Relaxed structures: CdB2ZrO6

In CdB2ZrO6, every Cd atom was replaced by Mg, Zn or Hg. Each began in the structure of CdB2ZrO6, and the atoms and the lattice relaxed within its symmetry.

MgB2ZrO6 (R-3), relaxed in PBE (VASP):
{"group": "R-3", "cell": {"a": 4.791, "c": 15.336}, "sites": [["B", "6c", 0, 0, 0.251], ["Mg", "3a", 0, 0, 0], ["O", "18f", 0.0038, 0.7122, 0.2498], ["Zr", "3b", 0, 0, 0.5]]}

ZnB2ZrO6 (R-3), held on the lattice of CdB2ZrO6, relaxed in PBE (VASP):
{"group": "R-3", "cell": {"a": 4.96, "c": 15.98}, "sites": [["B", "6c", 0, 0, 0.2483], ["O", "18f", 0.0164, 0.7259, 0.2471], ["Zn", "3a", 0, 0, 0], ["Zr", "3b", 0, 0, 0.5]]}
